Relaxed structures: Pt4CuGa

Films of Pt4CuGa with (100) faces were cut to different thicknesses. Each has the bulk's composition, and bare surfaces. Indices refer to the conventional cell of the ordered crystal (C2/m). On the tetragonal axes of the simpler crystal in which Cu and Ga aren't told apart, (100) is of the type {001}. The in-plane lattice was held at the bulk's, and all atoms relaxed.

Pt4CuGa (C2/m), relaxed in PBEsol:
{"group": "C2/m", "cell": {"a": 11.338, "b": 2.793, "c": 5.537, "beta": 104.16}, "sites": [["Cu", "2a", 0, 0, 0], ["Ga", "2c", 0, 0, 0.5], ["Pt", "4i", 0.157, 0.5, 0.8287], ["Pt", "4i", 0.1578, 0.5, 0.3287]]}

The (100) surface of Pt4CuGa (C2/m), 5.5 Å film, relaxed in r2SCAN:
6
Lattice="2.8071 0 0 0 5.5652 0 0 0 16.4707" pbc="T T F"
Pt 0 2.799 6.545
Pt 0 5.56 6.545
Cu 1.404 1.397 8.235
Ga 1.404 4.18 8.235
Pt 0 2.799 9.925
Pt 0 5.56 9.925

The (100) surface of Pt4CuGa (C2/m), 5.5 Å film, relaxed in PBEsol:
6
Lattice="2.7928 0 0 0 5.5369 0 0 0 16.4707" pbc="T T F"
Pt 0 2.781 6.546
Pt 0 5.535 6.546
Cu 1.396 1.39 8.235
Ga 1.396 4.158 8.235
Pt 0 2.781 9.924
Pt 0 5.535 9.924

The (100) surface of Pt4CuGa (C2/m), 11.0 Å film, relaxed in r2SCAN:
12
Lattice="2.8071 0 0 0 5.5652 0 0 0 21.9673" pbc="T T F"
Pt 0 0 6.536
Pt 0 2.784 6.537
Cu 1.404 1.394 8.222
Ga 1.404 4.178 8.173
Pt 0 0.001 9.965
Pt 0 2.796 9.961
Pt 1.404 1.394 12.006
Pt 1.404 4.19 12.002
Cu 0 2.796 13.745
Ga 0 0.013 13.795
Pt 1.404 1.407 15.43
Pt 1.404 4.191 15.432

The (100) surface of Pt4CuGa (C2/m), 11.0 Å film, relaxed in PBEsol:
12
Lattice="2.7928 0 0 0 5.5369 0 0 0 21.9673" pbc="T T F"
Pt 0 0.003 6.548
Pt 0 2.767 6.551
Cu 1.396 1.385 8.235
Ga 1.396 4.158 8.189
Pt 0 0.004 9.981
Pt 0 2.778 9.969
Pt 1.396 1.391 11.998
Pt 1.396 4.165 11.986
Cu 0 2.785 13.732
Ga 0 0.011 13.779
Pt 1.396 1.402 15.416
Pt 1.396 4.166 15.419

The (100) surface of Pt4CuGa (C2/m), 16.5 Å film, relaxed in r2SCAN:
18
Lattice="2.8071 0 0 0 5.5652 0 0 0 27.4639" pbc="T T F"
Pt 0 0.003 6.521
Pt 0 2.785 6.527
Cu 1.404 1.393 8.209
Ga 1.404 4.181 8.158
Pt 0 2.792 9.945
Pt 0 5.564 9.948
Pt 1.404 1.395 12.003
Pt 1.404 4.182 11.995
Ga 0 0.011 13.732
Cu 0 2.794 13.732
Pt 1.404 1.406 15.469
Pt 1.404 4.193 15.461
Pt 0 0.024 17.516
Pt 0 2.796 17.519
Ga 1.404 1.407 19.306
Cu 1.404 4.195 19.255
Pt 0 0.019 20.943
Pt 0 2.803 20.937

The (100) surface of Pt4CuGa (C2/m), 16.5 Å film, relaxed in PBEsol:
18
Lattice="2.7928 0 0 0 5.5369 0 0 0 27.4639" pbc="T T F"
Pt 0 0.005 6.545
Pt 0 2.768 6.553
Cu 1.396 1.383 8.234
Ga 1.396 4.161 8.188
Pt 0 0.002 9.976
Pt 0 2.775 9.966
Pt 1.396 1.391 12.005
Pt 1.396 4.157 11.992
Ga 0 0.011 13.732
Cu 0 2.78 13.732
Pt 1.396 1.402 15.472
Pt 1.396 4.169 15.459
Pt 0 0.02 17.488
Pt 0 2.784 17.498
Cu 1.396 4.176 19.23
Ga 1.396 1.399 19.276
Pt 0 0.017 20.918
Pt 0 2.791 20.911

The (100) surface of Pt4CuGa (C2/m), 22.0 Å film, relaxed in r2SCAN:
24
Lattice="2.8071 0 0 0 5.5652 0 0 0 32.9605" pbc="T T F"
Pt 0 0.005 6.503
Pt 0 2.79 6.51
Ga 1.404 4.183 8.144
Cu 1.404 1.394 8.192
Pt 0 2.792 9.93
Pt 0 5.563 9.932
Pt 1.404 1.395 11.984
Pt 1.404 4.182 11.981
Ga 0 0.013 13.717
Cu 0 2.791 13.716
Pt 1.404 4.187 15.445
Pt 1.404 1.403 15.453
Pt 0 0.017 17.508
Pt 0 2.797 17.516
Ga 1.404 1.407 19.243
Cu 1.404 4.194 19.244
Pt 0 0.024 20.976
Pt 0 2.803 20.979
Pt 1.404 1.421 23.028
Pt 1.404 4.193 23.03
Cu 0 0.025 24.769
Ga 0 2.801 24.817
Pt 1.404 1.414 26.458
Pt 1.404 4.195 26.45

The (100) surface of Pt4CuGa (C2/m), 22.0 Å film, relaxed in PBEsol:
24
Lattice="2.7928 0 0 0 5.5369 0 0 0 32.9605" pbc="T T F"
Pt 0 0.006 6.539
Pt 0 2.771 6.548
Cu 1.396 1.384 8.229
Ga 1.396 4.162 8.184
Pt 0 0.001 9.972
Pt 0 2.775 9.963
Pt 1.396 1.39 11.998
Pt 1.396 4.157 11.99
Ga 0 0.013 13.73
Cu 0 2.777 13.728
Pt 1.396 1.398 15.468
Pt 1.396 4.164 15.455
Pt 0 0.014 17.492
Pt 0 2.785 17.505
Ga 1.396 1.399 19.231
Cu 1.396 4.172 19.232
Pt 0 0.022 20.962
Pt 0 2.792 20.971
Pt 1.396 1.411 22.989
Pt 1.396 4.174 22.998
Cu 0 0.028 24.732
Ga 0 2.787 24.776
Pt 1.396 1.406 26.422
Pt 1.396 4.178 26.412
